Monoclinic AlGaP2Se8 from first principles

This crystal was built from GaPO4 (C2221) by replacing 50% of the Ga by Al in an ordered pattern, then replacing O by Se.

How was it computed?
The geometry is from PBEsol (our DFT code, 420 eV cutoff) under symmetry constraints. Single-point runs followed with the hybrid PBEsol0 (VASP). Values from the machine-learned potential MACE-MPA-0+D3(BJ) follow a separate relaxation.

Computing times, on virtual CPUs of a shared Intel Xeon (Granite Rapids) server
Method | k-points | One run
PBEsol (our DFT code) | 4×4×3 | 2.9 min on 1 CPU
r2SCAN (our DFT code) | 4×4×3 | 80 s on 1 CPU
PBEsol0 (VASP) | 2×2×2 | not given
MACE-MPA-0+D3(BJ) | n/a | under 1 s on 1 CPU
One run is the wall time to compute the 12-atom cell from scratch, at fixed geometry with those k-points, plus any analysis of its bands, orbitals and charges, which differs between methods.

An atom moved by 0.9 Å as the cell relaxed, so its bonds may not be those that it was built with. The formation energy's elemental references include orthorhombic P.

Where are the atoms?
The crystal is monoclinic (C2). Its primitive cell in POSCAR format:
AlGaP2Se8
1.0
-4.4031 0.0036 4.1564
4.4031 -0.0036 4.1564
-0.0088 8.1411 0
Se P Al Ga
8 2 1 1
Direct
0.7553 0.1763 0.5163
0.2408 0.8262 0.021
0.8262 0.2408 0.979
0.727 0.7075 0.7307
0.1763 0.7553 0.4837
0.7075 0.727 0.2693
0.2941 0.2738 0.7697
0.2738 0.2941 0.2303
0.3381 0.6631 0.2518
0.6631 0.3381 0.7482
0.8354 0.8354 0
0.1624 0.1624 0.5

What does the calculation predict?
Property | Method and value
Band gap (eV) | PBEsol gives 0.87, PBEsol0 gives 2.43
Formation energy (eV/atom) | PBEsol gives −0.262, MACE-MPA-0+D3(BJ) gives −0.285
Volume per atom (Å³) | PBEsol gives 24.83, MACE-MPA-0+D3(BJ) gives 25.41
Bulk modulus (GPa) | PBEsol gives 22, MACE-MPA-0+D3(BJ) gives 28

In PBEsol the gap is indirect; the valence edge is mainly Se p; the conduction edge is mainly Se p and P s.

What is known of its stability?
At 0 K, PBEsol finds no imaginary vibration at the zone centre.